Relaxed structures from a DFT study of Ge on B's site in BAs (F-43m)

They can include metastable forms and reference structures, such as a clean host or a free molecule. Learned potentials proposed many of the starting structures, and made any amorphous part.

A periodic cell (As27B26Ge, charge +1), relaxed in r2SCAN:
54
Lattice="-7.1767 0 7.1767 0 7.1767 7.1767 -7.1767 7.1767 0" pbc="T T T"
B -2.419 2.422 0.019
B -4.756 4.757 0.019
B -2.415 0.015 2.423
B -4.782 2.394 2.401
B -0.015 2.418 2.422
B -7.161 4.761 2.422
B -2.393 4.785 2.402
B -4.76 7.164 2.423
As -3.588 3.589 3.59
As -5.98 5.982 3.595
As -8.372 8.373 3.596
B -4.753 0.005 4.758
B -7.17 2.424 4.76
B -2.394 2.395 4.79
B -9.564 4.79 4.79
B -4.781 4.784 4.79
B -0.005 4.755 4.76
B -7.176 7.178 4.792
B -2.422 7.174 4.758
B -4.788 9.565 4.79
As -5.982 3.595 5.982
As -8.371 5.983 5.98
As -3.592 5.984 5.982
As -10.76 8.371 5.982
As -5.981 8.372 5.98
As -8.37 10.76 5.982
B -4.758 2.421 7.176
B -7.176 4.79 7.18
B -2.418 4.758 7.176
B -9.565 7.177 7.18
B -4.787 7.178 7.18
B -7.176 9.566 7.18
As -8.371 3.598 8.371
As -10.758 5.983 8.371
As -5.981 5.983 8.369
As -8.371 8.372 8.369
As -3.595 8.372 8.371
As -10.764 10.766 8.366
As -5.981 10.758 8.371
As -13.039 8.495 8.499
As -8.489 13.038 8.499
B -4.786 4.788 9.566
B -7.176 7.178 9.568
B -9.566 9.567 9.566
As -8.369 5.985 10.759
As -10.767 8.372 10.759
As -5.983 8.37 10.759
As -13.157 10.764 10.759
As -8.371 10.768 10.759
As -10.762 13.16 10.759
As -8.514 8.518 13.022
As -13.015 13.014 13.021
As -10.764 10.766 13.153
Ge -7.176 7.178 14.327

A periodic cell (As27B26Ge, charge -1), relaxed in r2SCAN:
54
Lattice="-7.1767 0 7.1767 0 7.1767 7.1767 -7.1767 7.1767 0" pbc="T T T"
B -2.4 2.406 0.012
B -4.757 4.755 0.015
B -7.16 4.756 2.413
B -9.578 7.175 2.414
B -4.758 7.165 2.417
B -7.176 9.583 2.411
As -3.581 3.581 3.579
As -5.97 5.975 3.565
As -8.369 8.367 3.564
B -7.162 2.415 4.758
B -9.552 4.787 4.791
B -4.781 4.78 4.787
B -11.927 7.174 4.758
B -7.17 7.171 4.773
B -2.411 7.166 4.758
B -9.556 9.561 4.789
B -4.786 9.555 4.792
B -7.174 11.927 4.757
As -5.965 3.586 5.969
As -8.367 5.975 5.969
As -3.582 5.969 5.971
As -10.757 8.372 5.97
As -5.972 8.367 5.968
As -8.372 10.757 5.97
B -7.167 4.778 7.172
Ge -14.343 7.17 7.173
B -9.559 7.176 7.173
B -4.779 7.167 7.173
B -11.93 9.589 7.176
B -7.172 9.562 7.172
B -9.584 11.928 7.177
As -8.369 3.58 8.364
As -10.762 5.976 8.364
As -5.968 5.97 8.356
As -8.37 8.37 8.358
As -3.575 8.365 8.363
As -10.758 10.76 8.355
As -5.97 10.761 8.363
As -12.999 8.516 8.487
As -8.511 13 8.487
B -9.556 4.787 9.569
B -7.168 7.17 9.56
B -9.558 9.566 9.574
B -4.782 9.554 9.567
B -11.956 11.954 9.574
As -8.368 5.973 10.751
As -10.76 8.365 10.756
As -5.969 8.368 10.751
As -13.15 10.756 10.755
As -8.365 10.762 10.756
As -10.753 13.155 10.755
As -8.504 8.503 12.997
As -13.005 13.009 12.998
As -10.756 10.758 13.149

A periodic cell (As27B26Ge, atomic moments summing to 0.4 μB), relaxed in r2SCAN:
54
Lattice="-7.1767 0 7.1767 0 7.1767 7.1767 -7.1767 7.1767 0" pbc="T T T"
B -2.408 2.425 0.017
B -4.758 4.768 0.017
B -2.407 0.017 2.421
B -4.782 2.395 2.396
B -0.004 2.422 2.419
B -7.161 4.771 2.418
B -4.758 7.177 2.42
As -3.584 3.594 3.584
As -5.972 5.988 3.58
As -8.37 8.38 3.581
B -4.751 0.011 4.76
B -7.165 2.43 4.761
B -9.557 4.798 4.792
B -4.779 4.791 4.791
B 0 4.765 4.764
B -7.172 7.183 4.783
B -9.563 9.577 4.792
B -4.786 9.571 4.793
As -5.971 3.598 5.977
As -8.368 5.989 5.976
As -3.584 5.986 5.979
As -10.759 8.382 5.978
As -5.976 8.378 5.976
As -8.37 10.768 5.978
Ge -7.169 0.012 7.166
B -4.753 2.428 7.182
B -7.17 4.793 7.177
B -9.562 7.187 7.179
B -4.782 7.181 7.178
B -7.172 9.574 7.178
B -9.587 11.942 7.181
As -8.368 3.597 8.37
As -10.76 5.99 8.368
As -5.974 5.985 8.365
As -8.368 8.381 8.366
As -3.583 8.377 8.368
As -10.759 10.773 8.363
As -5.976 10.771 8.369
As -13.022 8.512 8.489
As -8.498 13.034 8.49
B -9.561 4.796 9.575
B -4.782 4.792 9.574
B -7.17 7.184 9.567
B -9.562 9.575 9.573
As -8.367 5.989 10.758
As -10.762 8.377 10.762
As -5.976 8.379 10.758
As -13.155 10.77 10.761
As -8.367 10.774 10.758
As -10.757 13.167 10.758
B -9.589 7.181 11.94
As -8.503 8.519 13.016
As -13.015 13.03 13.018
As -10.76 10.772 13.153

A periodic cell (As64B63Ge, atomic moments summing to 0.4 μB), relaxed in r2SCAN:
128
Lattice="-9.5689 0 9.5689 0 9.5689 9.5689 -9.5689 9.5689 0" pbc="T T T"
B -2.43 2.426 0.006
B -4.784 4.783 0.001
B -7.136 7.136 0.003
Ge -9.568 9.564 0.005
B -2.436 0.002 2.435
B -4.787 2.393 2.394
B -0.004 2.427 2.429
B -7.175 4.782 2.393
B -2.392 4.782 2.392
B -9.567 7.137 2.431
B -4.782 7.173 2.392
B -7.139 9.558 2.429
As -3.588 3.59 3.59
As -5.98 5.983 3.588
As -8.374 8.375 3.597
As -10.769 10.77 3.594
B -4.784 0.001 4.785
B -7.174 2.392 4.782
B -2.394 2.393 4.788
B -9.565 4.782 4.784
B -4.784 4.782 4.785
B -0.002 4.783 4.786
B -11.961 7.177 4.786
B -7.175 7.173 4.786
B -2.392 7.174 4.783
B -9.572 9.57 4.787
B -4.783 9.563 4.785
B -7.178 11.959 4.786
As -5.979 3.589 5.981
As -8.372 5.981 5.982
As -3.587 5.982 5.982
As -10.767 8.376 5.984
As -5.979 8.374 5.981
As -13.156 10.769 5.981
As -8.374 10.768 5.984
As -10.767 13.161 5.981
B -7.134 0.002 7.134
B -9.562 2.426 7.139
B -0.001 7.137 7.136
B -2.429 9.557 7.139
B -11.961 4.786 7.176
B -7.176 4.782 7.177
B -2.393 4.781 7.175
B -14.349 7.176 7.175
B -9.568 7.176 7.176
B -4.784 7.174 7.176
B -11.962 9.569 7.176
B -7.176 9.567 7.176
B -14.348 11.961 7.174
B -9.57 11.961 7.176
B -4.787 11.96 7.176
B -7.177 14.347 7.176
As -8.371 3.596 8.373
As -10.765 5.986 8.373
As -5.981 5.982 8.373
As -13.154 8.376 8.371
As -8.371 8.373 8.372
As -3.595 8.375 8.375
As -15.545 10.77 8.369
As -10.766 10.768 8.372
As -5.984 10.768 8.374
As -13.156 13.16 8.371
As -8.373 13.158 8.373
As -10.767 15.551 8.371
B -7.137 2.427 9.564
B -9.568 4.787 9.569
B -4.782 4.783 9.566
B -2.434 7.136 9.567
B -11.961 7.176 9.569
B -7.176 7.175 9.569
B -14.349 9.569 9.565
B -9.568 9.568 9.568
B -4.787 9.569 9.572
B -11.96 11.961 9.567
B -7.177 11.961 9.57
B -9.569 14.353 9.568
As -10.765 3.596 10.766
As -13.156 5.981 10.765
As -8.372 5.985 10.766
As -15.543 8.375 10.764
As -10.765 8.373 10.766
As -5.983 8.375 10.767
As -13.153 10.768 10.764
As -8.371 10.768 10.767
As -3.593 10.77 10.769
As -15.531 13.179 10.763
As -10.765 13.158 10.765
As -5.981 13.161 10.767
As -13.176 15.532 10.765
As -8.371 15.55 10.767
As -17.795 10.912 10.911
As -10.92 17.802 10.917
B -7.176 4.785 11.96
B -9.568 7.175 11.961
B -4.786 7.176 11.962
B -11.96 9.566 11.96
B -7.175 9.568 11.962
B -14.351 11.96 11.959
B -9.566 11.961 11.96
B -11.96 14.348 11.959
As -10.765 5.982 13.157
As -13.157 8.374 13.158
As -8.37 8.375 13.155
As -15.53 10.766 13.177
As -10.763 10.767 13.155
As -5.981 10.769 13.157
As -17.943 13.179 13.176
As -13.156 13.159 13.155
As -8.371 13.16 13.158
As -10.766 15.532 13.177
As -15.552 15.555 13.155
As -13.178 17.948 13.179
B -9.564 9.569 14.349
B -7.175 7.175 14.35
B -11.961 11.96 14.35
B -14.353 14.353 14.353
As -10.763 8.375 15.543
As -13.175 10.766 15.531
As -8.368 10.769 15.544
As -15.552 13.157 15.55
As -10.764 13.178 15.532
As -17.941 15.533 15.532
As -15.53 17.947 15.53
As -13.154 15.556 15.551
As -10.908 10.908 17.798
As -17.791 17.803 17.791
As -13.175 13.178 17.943
As -15.531 15.533 17.941

A periodic cell (As64B63Ge, charge +1), relaxed in r2SCAN:
128
Lattice="-9.5689 0 9.5689 0 9.5689 9.5689 -9.5689 9.5689 0" pbc="T T T"
B -2.431 2.431 0.009
B -4.784 4.784 0.006
B -7.137 7.138 0.007
B -2.431 0.008 2.431
B -4.787 2.396 2.395
B -0.008 2.431 2.431
B -7.175 4.783 2.395
B -2.395 4.788 2.395
B -9.563 7.138 2.431
B -4.782 7.175 2.395
B -7.139 9.562 2.431
As -3.589 3.589 3.589
As -5.98 5.98 3.589
As -8.374 8.374 3.599
As -10.765 10.765 3.6
B -4.784 0.007 4.785
B -7.175 2.395 4.783
B -2.395 2.395 4.788
B -9.563 4.785 4.785
B -4.785 4.785 4.785
B -0.006 4.784 4.784
B -11.961 7.177 4.79
B -7.175 7.175 4.787
B -2.394 7.175 4.783
B -9.57 9.57 4.792
B -4.784 9.563 4.785
B -7.177 11.961 4.79
As -5.98 3.589 5.981
As -8.373 5.982 5.982
As -3.589 5.98 5.981
As -10.766 8.372 5.984
As -5.982 8.373 5.982
As -13.156 10.765 5.982
As -8.372 10.765 5.984
As -10.765 13.156 5.982
B -7.137 0.007 7.138
B -9.562 2.431 7.139
B -0.006 7.137 7.138
B -2.431 9.562 7.138
B -4.782 2.395 7.175
B -11.961 4.79 7.177
B -7.175 4.788 7.175
B -2.394 4.783 7.175
B -14.348 7.177 7.177
B -9.568 7.178 7.178
B -4.787 7.175 7.175
B -11.96 9.57 7.178
B -7.178 9.568 7.178
B -9.57 11.961 7.178
B -4.79 11.961 7.177
B -7.177 14.348 7.177
As -8.373 3.599 8.374
As -10.765 5.984 8.373
As -5.982 5.982 8.373
As -13.153 8.372 8.372
As -8.373 8.373 8.373
As -3.599 8.373 8.374
As -15.538 10.764 8.374
As -10.764 10.764 8.373
As -5.984 10.765 8.373
As -13.155 13.156 8.372
As -8.372 13.153 8.373
As -10.763 15.539 8.374
B -7.138 2.431 9.562
B -9.569 4.792 9.57
B -4.785 4.785 9.563
B -2.431 7.138 9.563
B -11.96 7.178 9.571
B -7.178 7.178 9.568
B -14.346 9.569 9.569
B -9.569 9.57 9.57
B -4.792 9.569 9.57
B -11.96 11.961 9.568
B -7.177 11.961 9.571
B -9.569 14.346 9.569
Ge -9.568 19.135 9.568
As -10.765 3.6 10.765
As -13.156 5.982 10.765
As -8.372 5.984 10.766
As -15.539 8.373 10.764
As -10.764 8.373 10.765
As -5.984 8.372 10.766
As -13.153 10.765 10.766
As -8.373 10.764 10.765
As -3.6 10.764 10.765
As -15.529 13.177 10.767
As -10.765 13.153 10.766
As -5.982 13.156 10.766
As -13.178 15.528 10.767
As -8.374 15.539 10.764
As -17.807 10.901 10.901
As -10.902 17.806 10.902
B -7.177 4.79 11.961
B -9.57 7.178 11.961
B -4.789 7.177 11.961
B -11.96 9.568 11.961
B -7.177 9.57 11.961
B -14.348 11.961 11.961
B -9.567 11.961 11.961
B -11.961 14.348 11.961
As -10.765 5.982 13.156
As -13.155 8.372 13.156
As -8.372 8.372 13.154
As -15.529 10.766 13.178
As -10.765 10.765 13.154
As -5.982 10.765 13.156
As -17.94 13.177 13.178
As -13.157 13.156 13.157
As -8.372 13.156 13.156
As -15.549 15.549 13.157
As -10.766 15.528 13.178
As -13.178 17.94 13.178
B -7.177 7.177 14.348
B -9.569 9.569 14.346
B -11.961 11.961 14.348
B -14.353 14.354 14.354
As -10.764 8.373 15.539
As -13.178 10.766 15.529
As -8.373 10.764 15.539
As -15.549 13.156 15.55
As -10.766 13.177 15.529
As -17.939 15.527 15.528
As -13.157 15.549 15.55
As -15.528 17.939 15.528
As -10.902 10.902 17.805
As -17.803 17.803 17.803
As -13.177 13.177 17.94
As -15.528 15.527 17.94

A periodic cell (As27B26Ge, charge +1), relaxed in HSE06:
54
Lattice="-7.1767 0 7.1767 0 7.1767 7.1767 -7.1767 7.1767 0" pbc="T T T"
B -2.419 2.422 0.019
B -4.756 4.757 0.019
B -2.415 0.015 2.423
B -4.782 2.394 2.401
B -0.015 2.418 2.422
B -7.161 4.761 2.422
B -2.393 4.785 2.402
B -4.76 7.164 2.423
As -3.588 3.589 3.59
As -5.98 5.982 3.595
As -8.372 8.373 3.596
B -4.753 0.005 4.758
B -7.17 2.424 4.76
B -2.394 2.395 4.79
B -9.564 4.79 4.79
B -4.781 4.784 4.79
B -0.005 4.755 4.76
B -7.176 7.178 4.792
B -2.422 7.174 4.758
B -4.788 9.565 4.79
As -5.982 3.595 5.982
As -8.371 5.983 5.98
As -3.592 5.984 5.982
As -10.76 8.371 5.982
As -5.981 8.372 5.98
As -8.37 10.76 5.982
B -4.758 2.421 7.176
B -7.176 4.79 7.18
B -2.418 4.758 7.176
B -9.565 7.177 7.18
B -4.787 7.178 7.18
B -7.176 9.566 7.18
As -8.371 3.598 8.371
As -10.758 5.983 8.371
As -5.981 5.983 8.369
As -8.371 8.372 8.369
As -3.595 8.372 8.371
As -10.764 10.766 8.366
As -5.981 10.758 8.371
As -13.039 8.495 8.499
As -8.489 13.038 8.499
B -4.786 4.788 9.566
B -7.176 7.178 9.568
B -9.566 9.567 9.566
As -8.369 5.985 10.759
As -10.767 8.372 10.759
As -5.983 8.37 10.759
As -13.157 10.764 10.759
As -8.371 10.768 10.759
As -10.762 13.16 10.759
As -8.514 8.518 13.022
As -13.015 13.014 13.021
As -10.764 10.766 13.153
Ge -7.176 7.178 14.327

A periodic cell (As27B26Ge, net moment 1 μB), relaxed in HSE06:
54
Lattice="-7.1767 0 7.1767 0 7.1767 7.1767 -7.1767 7.1767 0" pbc="T T T"
B -2.411 2.427 0.02
B -4.755 4.765 0.02
B -2.408 0.017 2.422
B -4.78 2.397 2.399
B -0.007 2.424 2.42
B -7.159 4.768 2.42
B -4.757 7.175 2.422
As -3.583 3.596 3.588
As -5.975 5.99 3.581
As -8.368 8.378 3.581
B -4.751 0.011 4.761
B -7.165 2.429 4.762
B -9.557 4.798 4.792
B -4.781 4.793 4.791
B -0.001 4.762 4.761
B -7.171 7.184 4.785
B -9.562 9.576 4.791
B -4.785 9.571 4.792
As -5.973 3.601 5.978
As -8.367 5.99 5.974
As -3.586 5.987 5.978
As -10.757 8.382 5.978
As -5.975 8.379 5.974
As -8.37 10.767 5.978
Ge -7.172 0.007 7.171
B -4.754 2.428 7.179
B -7.17 4.796 7.178
B -9.56 7.187 7.179
B -4.782 7.182 7.178
B -7.173 9.573 7.178
B -9.589 11.941 7.179
As -8.367 3.601 8.368
As -10.757 5.991 8.368
As -5.972 5.987 8.365
As -8.37 8.382 8.365
As -3.585 8.377 8.368
As -10.76 10.772 8.361
As -5.976 10.767 8.368
As -13.013 8.522 8.498
As -8.506 13.023 8.498
B -9.562 4.795 9.576
B -4.78 4.792 9.573
B -7.171 7.184 9.566
B -9.562 9.577 9.573
As -8.367 5.99 10.755
As -10.762 8.378 10.757
As -5.975 8.379 10.755
As -13.152 10.77 10.757
As -8.367 10.775 10.758
As -10.757 13.167 10.758
B -9.591 7.18 11.938
As -8.511 8.525 13.012
As -13.008 13.02 13.012
As -10.759 10.773 13.15

A periodic cell (As27B26Ge, charge -1), relaxed in HSE06:
54
Lattice="-7.1767 0 7.1767 0 7.1767 7.1767 -7.1767 7.1767 0" pbc="T T T"
B -2.405 2.41 0.016
B -4.756 4.754 0.016
Ge -7.168 7.17 0.013
B -7.16 4.754 2.414
B -9.581 7.176 2.417
B -4.756 7.165 2.417
B -7.178 9.587 2.414
As -3.58 3.582 3.579
As -5.971 5.977 3.562
As -8.366 8.363 3.562
B -7.162 2.413 4.758
B -9.552 4.785 4.791
B -4.783 4.78 4.785
B -11.928 7.174 4.758
B -7.168 7.17 4.773
B -2.409 7.167 4.759
B -9.554 9.56 4.785
B -4.785 9.555 4.791
B -7.175 11.927 4.758
As -5.965 3.586 5.968
As -8.365 5.976 5.966
As -3.582 5.968 5.968
As -10.755 8.373 5.968
As -5.972 8.365 5.966
As -8.373 10.755 5.968
B -7.164 4.781 7.17
B -9.557 7.176 7.171
B -4.78 7.164 7.172
B -11.928 9.591 7.176
B -7.173 9.56 7.17
B -9.586 11.926 7.176
As -8.365 3.583 8.361
As -10.759 5.979 8.361
As -5.966 5.97 8.357
As -8.371 8.371 8.357
As -3.578 8.362 8.361
As -10.757 10.759 8.356
As -5.973 10.758 8.361
As -12.99 8.529 8.496
As -8.525 12.989 8.496
B -9.556 4.785 9.567
B -7.168 7.17 9.559
B -9.559 9.565 9.575
B -4.781 9.556 9.567
B -11.955 11.952 9.575
As -8.368 5.973 10.748
As -5.969 8.367 10.748
As -10.76 8.365 10.754
As -13.149 10.756 10.755
As -8.365 10.761 10.755
As -10.754 13.152 10.755
As -8.51 8.51 13
As -13.005 13.008 13
As -10.757 10.759 13.146

A periodic cell (As27B26Ge, charge +1), relaxed in DD-RSH-CAM:
54
Lattice="-7.1767 0 7.1767 0 7.1767 7.1767 -7.1767 7.1767 0" pbc="T T T"
B -2.419 2.422 0.019
B -4.756 4.757 0.019
B -2.415 0.015 2.423
B -4.782 2.394 2.401
B -0.015 2.418 2.422
B -7.161 4.761 2.422
B -2.393 4.785 2.402
B -4.76 7.164 2.423
As -3.588 3.589 3.59
As -5.98 5.982 3.595
As -8.372 8.373 3.596
B -4.753 0.005 4.758
B -7.17 2.424 4.76
B -2.394 2.395 4.79
B -9.564 4.79 4.79
B -4.781 4.784 4.79
B -0.005 4.755 4.76
B -7.176 7.178 4.792
B -2.422 7.174 4.758
B -4.788 9.565 4.79
As -5.982 3.595 5.982
As -8.371 5.983 5.98
As -3.592 5.984 5.982
As -10.76 8.371 5.982
As -5.981 8.372 5.98
As -8.37 10.76 5.982
B -4.758 2.421 7.176
B -7.176 4.79 7.18
B -2.418 4.758 7.176
B -9.565 7.177 7.18
B -4.787 7.178 7.18
B -7.176 9.566 7.18
As -8.371 3.598 8.371
As -10.758 5.983 8.371
As -5.981 5.983 8.369
As -8.371 8.372 8.369
As -3.595 8.372 8.371
As -10.764 10.766 8.366
As -5.981 10.758 8.371
As -13.039 8.495 8.499
As -8.489 13.038 8.499
B -4.786 4.788 9.566
B -7.176 7.178 9.568
B -9.566 9.567 9.566
As -8.369 5.985 10.759
As -10.767 8.372 10.759
As -5.983 8.37 10.759
As -13.157 10.764 10.759
As -8.371 10.768 10.759
As -10.762 13.16 10.759
As -8.514 8.518 13.022
As -13.015 13.014 13.021
As -10.764 10.766 13.153
Ge -7.176 7.178 14.327

A periodic cell (As27B26Ge, net moment 1 μB), relaxed in DD-RSH-CAM:
54
Lattice="-7.1767 0 7.1767 0 7.1767 7.1767 -7.1767 7.1767 0" pbc="T T T"
B -2.412 2.428 0.021
B -4.754 4.764 0.021
B -2.408 0.019 2.423
B -4.779 2.397 2.401
B -0.009 2.424 2.421
B -7.157 4.768 2.421
B -4.757 7.173 2.423
As -3.583 3.596 3.588
As -5.974 5.99 3.583
As -8.368 8.379 3.582
B -4.75 0.012 4.761
B -7.164 2.43 4.761
B -9.557 4.798 4.792
B -4.78 4.792 4.792
B -0.002 4.761 4.761
B -7.171 7.184 4.786
B -9.562 9.576 4.792
B -4.785 9.571 4.792
As -5.973 3.602 5.978
As -8.367 5.99 5.974
As -3.586 5.987 5.978
As -10.756 8.381 5.978
As -5.975 8.379 5.974
As -8.369 10.767 5.978
Ge -7.172 0.007 7.166
B -4.754 2.427 7.179
B -7.17 4.796 7.179
B -9.56 7.186 7.179
B -4.782 7.182 7.179
B -7.172 9.572 7.179
B -9.588 11.941 7.179
As -8.367 3.602 8.367
As -10.756 5.991 8.368
As -5.972 5.987 8.364
As -8.37 8.382 8.364
As -3.586 8.378 8.368
As -10.76 10.772 8.36
As -5.975 10.767 8.367
As -13.015 8.52 8.5
As -8.503 13.025 8.499
B -9.563 4.795 9.577
B -4.78 4.792 9.573
B -7.171 7.184 9.566
B -9.562 9.577 9.573
As -8.367 5.99 10.755
As -10.763 8.378 10.757
As -5.975 8.378 10.755
As -13.152 10.77 10.757
As -8.367 10.775 10.757
As -10.757 13.167 10.757
B -9.592 7.18 11.937
As -8.514 8.528 13.009
As -13.005 13.016 13.009
As -10.759 10.773 13.15

A periodic cell (As27B26Ge, charge -1), relaxed in DD-RSH-CAM:
54
Lattice="-7.1767 0 7.1767 0 7.1767 7.1767 -7.1767 7.1767 0" pbc="T T T"
B -2.406 2.412 0.018
B -4.755 4.753 0.017
Ge -7.168 7.17 0.004
B -7.158 4.754 2.415
B -9.581 7.178 2.418
B -4.756 7.162 2.418
B -7.18 9.587 2.416
As -3.58 3.582 3.579
As -5.971 5.977 3.564
As -8.366 8.364 3.564
B -7.162 2.415 4.758
B -9.552 4.786 4.792
B -4.781 4.779 4.787
B -11.926 7.174 4.758
B -7.168 7.17 4.775
B -2.411 7.167 4.759
B -9.556 9.561 4.787
B -4.785 9.555 4.792
B -7.176 11.926 4.757
As -5.965 3.586 5.969
As -8.366 5.975 5.965
As -3.583 5.969 5.968
As -10.754 8.372 5.968
As -5.971 8.365 5.965
As -8.372 10.754 5.969
B -7.165 4.781 7.172
B -9.557 7.176 7.172
B -4.78 7.165 7.173
B -11.928 9.59 7.176
B -7.172 9.559 7.171
B -9.586 11.927 7.176
As -8.365 3.584 8.36
As -10.758 5.978 8.36
As -5.966 5.97 8.356
As -8.371 8.371 8.356
As -3.579 8.363 8.36
As -10.757 10.759 8.355
As -5.972 10.757 8.36
As -12.994 8.524 8.497
As -8.52 12.993 8.496
B -9.557 4.785 9.569
B -7.168 7.17 9.559
B -9.559 9.565 9.575
B -4.78 9.556 9.569
B -11.955 11.952 9.575
As -8.368 5.974 10.748
As -5.969 8.367 10.748
As -10.76 8.365 10.754
As -13.148 10.756 10.754
As -8.366 10.761 10.754
As -10.754 13.152 10.754
As -8.513 8.514 12.998
As -13.001 13.004 12.997
As -10.757 10.759 13.144
